Monoclinic Y5LaN6 from first principles

This crystal was built from Y5ScN6 (C2/m) by replacing Sc by La.

How was it computed?
The geometry is from r2SCAN (our DFT code, 500 eV cutoff) under symmetry constraints. Single-point runs followed with the hybrid HSE06 (VASP). Values from PBEsol (our DFT code) and the machine-learned potential PET-MAD-S 1.6 follow a separate relaxation.

Computing times, on virtual CPUs of a shared AMD EPYC server
Method | k-points | One run
r2SCAN (our DFT code) | 5×5×5 | 74 s on 1 CPU
PBEsol (our DFT code) | 5×5×5 | 36 s on 1 CPU
TASK (VASP) | 5×5×5 | not given
HISS (our DFT code) | 3×3×3 | 77 s on 1 CPU
HSE06 (VASP) | 3×3×3 | not given
PET-MAD-S 1.6 | n/a | under 1 s on 1 CPU
One run is the wall time to compute the 12-atom cell from scratch, at fixed geometry with those k-points, plus any analysis of its bands, orbitals and charges, which differs between methods.

Where are the atoms?
The crystal is monoclinic (C2/m). Its primitive cell in fractional coordinates:
a, b, c = 6.088, 6.088, 6.08 Å; α, β, γ = 99.6°, 99.6°, 120°
N 0.2409 0.2409 0.7551
N 0.7591 0.7591 0.2449
N 0.929 0.585 0.7547
N 0.071 0.415 0.2453
N 0.415 0.071 0.2453
N 0.585 0.929 0.7547
La 0.5 0.5 0.5
Y 0 0 0
Y 0.6687 0.3313 0
Y 0.3313 0.6687 0
Y 0.8336 0.1664 0.5
Y 0.1664 0.8336 0.5

La has 6 N at 2.55 Å; Y has 6 N at 2.40 to 2.51 Å.

What does the calculation predict?
Property | r2SCAN | HSE06 | PBEsol | PET-MAD-S 1.6
Band gap (eV) | 0.59 | 1.10 | 0.11 | n/a
Formation energy (eV/atom) | −1.869 | n/a | −1.736 | −1.918
Volume per atom (Å³) | 15.33 | n/a | 14.96 | 15.33
Bulk modulus (GPa) | n/a | n/a | 163 | 143
Harmonic-mean hole mass (m_e) | 0.42 | n/a | n/a | n/a
Shear modulus (GPa) | n/a | n/a | 113 | 107

In r2SCAN the gap is indirect; the valence edge is mainly N p; the conduction edge is mainly Y d. The hybrid HISS in our DFT code disagrees on the band gap, giving 1.59 eV.

What is known of its stability?
At 0 K, PBEsol finds it unstable, with imaginary vibration at the zone centre (down to 107i cm⁻¹).